Relaxed structures: SnSi3C

One point defect at a time was put into SnSi3C: Si vacancy (site 1 of 6); Si vacancy (site 6 of 6). The perfect cell has 40 atoms. Its lattice was held, and the atoms relaxed.

SnSi3C (R3m), relaxed in r2SCAN+SOC:
{"group": "R3m", "cell": {"a": 3.713, "c": 46.574}, "sites": [["C", "3a", 0, 0, 0.7033], ["C", "3a", 0, 0, 0.854], ["Si", "3a", 0, 0, 0.0473], ["Si", "3a", 0, 0, 0.0978], ["Si", "3a", 0, 0, 0.2467], ["Si", "3a", 0, 0, 0.2964], ["Si", "3a", 0, 0, 0.449], ["Si", "3a", 0, 0, 0.8946], ["Sn", "3a", 0, 0, 0.5051], ["Sn", "3a", 0, 0, 0.6558]]}

A neutral Si vacancy (site 1 of 6) in SnSi3C (R3m), 40-atom cell, relaxed in r2SCAN:
{"group": "R3m", "cell": {"a": 7.429, "c": 46.569}, "sites": [["C", "3a", 0, 0, 0.6464], ["C", "3a", 0, 0, 0.7957], ["C", "9b", 0.0003, 0.5002, 0.646], ["C", "9b", 0.0682, 0.5341, 0.7973], ["Si", "3a", 0, 0, 0.0505], ["Si", "3a", 0, 0, 0.2045], ["Si", "3a", 0, 0, 0.2539], ["Si", "3a", 0, 0, 0.4079], ["Si", "3a", 0, 0, 0.6058], ["Si", "9b", 0.0002, 0.5001, 0.4016], ["Si", "9b", 0.0006, 0.5003, 0.6055], ["Si", "9b", 0.0011, 0.5006, 0.253], ["Si", "9b", 0.0108, 0.5054, 0.0526], ["Si", "9b", 0.1674, 0.3348, 0.5361], ["Si", "9b", 0.1812, 0.3623, 0.7852], ["Sn", "3a", 0, 0, 0.8422], ["Sn", "3a", 0, 0, 0.9951], ["Sn", "9b", 0.0012, 0.5006, 0.9959], ["Sn", "9b", 0.0013, 0.5006, 0.8418]]}

A neutral Si vacancy (site 1 of 6) in SnSi3C (R3m), 40-atom cell, relaxed in PBEsol:
{"group": "R3m", "cell": {"a": 7.362, "c": 46.719}, "sites": [["C", "3a", 0, 0, 0.6473], ["C", "3a", 0, 0, 0.7952], ["C", "9b", 0.0001, 0.5001, 0.6461], ["C", "9b", 0.0613, 0.5306, 0.7961], ["Si", "3a", 0, 0, 0.0505], ["Si", "3a", 0, 0, 0.2041], ["Si", "3a", 0, 0, 0.2535], ["Si", "3a", 0, 0, 0.4125], ["Si", "3a", 0, 0, 0.6068], ["Si", "9b", 0.0001, 0.5, 0.6058], ["Si", "9b", 0.0007, 0.5004, 0.2031], ["Si", "9b", 0.002, 0.501, 0.2531], ["Si", "9b", 0.0031, 0.5016, 0.4013], ["Si", "9b", 0.0209, 0.5104, 0.0529], ["Si", "9b", 0.1795, 0.3589, 0.7848], ["Sn", "3a", 0, 0, 0.8417], ["Sn", "3a", 0, 0, 0.9953], ["Sn", "9b", 0.0001, 0.5, 0.8406], ["Sn", "9b", 0.003, 0.5015, 0.9964]]}

A neutral Si vacancy (site 1 of 6) in SnSi3C (R3m), 40-atom cell, relaxed in r2SCAN+SOC:
{"group": "R3m", "cell": {"a": 7.427, "c": 46.574}, "sites": [["C", "3a", 0, 0, 0.6464], ["C", "3a", 0, 0, 0.7957], ["C", "9b", 0.0003, 0.5002, 0.646], ["C", "9b", 0.0681, 0.5341, 0.7974], ["Si", "3a", 0, 0, 0.0505], ["Si", "3a", 0, 0, 0.2045], ["Si", "3a", 0, 0, 0.2539], ["Si", "3a", 0, 0, 0.4079], ["Si", "3a", 0, 0, 0.6058], ["Si", "9b", 0.0002, 0.5001, 0.4016], ["Si", "9b", 0.0006, 0.5003, 0.6055], ["Si", "9b", 0.0011, 0.5006, 0.253], ["Si", "9b", 0.0109, 0.5055, 0.0525], ["Si", "9b", 0.1674, 0.3349, 0.5361], ["Si", "9b", 0.1811, 0.3622, 0.7852], ["Sn", "3a", 0, 0, 0.8422], ["Sn", "3a", 0, 0, 0.9951], ["Sn", "9b", 0.0012, 0.5006, 0.9959], ["Sn", "9b", 0.0013, 0.5007, 0.8418]]}

A neutral Si vacancy (site 6 of 6) in SnSi3C (R3m), 40-atom cell, relaxed in r2SCAN:
{"group": "R3m", "cell": {"a": 7.429, "c": 46.569}, "sites": [["C", "3a", 0, 0, 0.646], ["C", "3a", 0, 0, 0.7976], ["C", "9b", 0.0031, 0.5015, 0.7973], ["C", "9b", 0.1669, 0.3338, 0.979], ["Si", "3a", 0, 0, 0.0507], ["Si", "3a", 0, 0, 0.2479], ["Si", "3a", 0, 0, 0.4029], ["Si", "3a", 0, 0, 0.4537], ["Si", "3a", 0, 0, 0.6054], ["Si", "9b", 0.0002, 0.5001, 0.402], ["Si", "9b", 0.0013, 0.5007, 0.051], ["Si", "9b", 0.0144, 0.5072, 0.2037], ["Si", "9b", 0.1681, 0.3363, 0.7859], ["Si", "9b", 0.1687, 0.3374, 0.5868], ["Si", "9b", 0.1741, 0.3482, 0.9382], ["Sn", "3a", 0, 0, 0.8453], ["Sn", "3a", 0, 0, 0.9943], ["Sn", "9b", 0.0015, 0.5008, 0.9948], ["Sn", "9b", 0.0551, 0.5275, 0.8454]]}

A neutral Si vacancy (site 6 of 6) in SnSi3C (R3m), 40-atom cell, relaxed in PBEsol:
{"group": "R3m", "cell": {"a": 7.362, "c": 46.719}, "sites": [["C", "3a", 0, 0, 0.6463], ["C", "3a", 0, 0, 0.7978], ["C", "9b", 0.0013, 0.5007, 0.797], ["C", "9b", 0.1674, 0.3348, 0.9789], ["Si", "3a", 0, 0, 0.0505], ["Si", "3a", 0, 0, 0.2462], ["Si", "3a", 0, 0, 0.4033], ["Si", "3a", 0, 0, 0.4538], ["Si", "3a", 0, 0, 0.6058], ["Si", "9b", 0.0003, 0.5001, 0.4024], ["Si", "9b", 0.0016, 0.5008, 0.0509], ["Si", "9b", 0.0209, 0.5105, 0.204], ["Si", "9b", 0.1675, 0.335, 0.7861], ["Si", "9b", 0.1691, 0.3381, 0.5869], ["Si", "9b", 0.1758, 0.3517, 0.9383], ["Sn", "3a", 0, 0, 0.8456], ["Sn", "3a", 0, 0, 0.9941], ["Sn", "9b", 0.0014, 0.5007, 0.995], ["Sn", "9b", 0.0574, 0.5287, 0.8448]]}

A neutral Si vacancy (site 6 of 6) in SnSi3C (R3m), 40-atom cell, relaxed in r2SCAN+SOC:
{"group": "R3m", "cell": {"a": 7.427, "c": 46.574}, "sites": [["C", "3a", 0, 0, 0.646], ["C", "3a", 0, 0, 0.7976], ["C", "9b", 0.0031, 0.5016, 0.7973], ["C", "9b", 0.1669, 0.3338, 0.979], ["Si", "3a", 0, 0, 0.0507], ["Si", "3a", 0, 0, 0.2479], ["Si", "3a", 0, 0, 0.4029], ["Si", "3a", 0, 0, 0.4537], ["Si", "3a", 0, 0, 0.6054], ["Si", "9b", 0.0002, 0.5001, 0.402], ["Si", "9b", 0.0013, 0.5007, 0.051], ["Si", "9b", 0.0144, 0.5072, 0.2037], ["Si", "9b", 0.1681, 0.3363, 0.7859], ["Si", "9b", 0.1687, 0.3374, 0.5867], ["Si", "9b", 0.174, 0.3481, 0.9382], ["Sn", "3a", 0, 0, 0.8453], ["Sn", "3a", 0, 0, 0.9943], ["Sn", "9b", 0.0015, 0.5008, 0.9948], ["Sn", "9b", 0.0551, 0.5275, 0.8454]]}
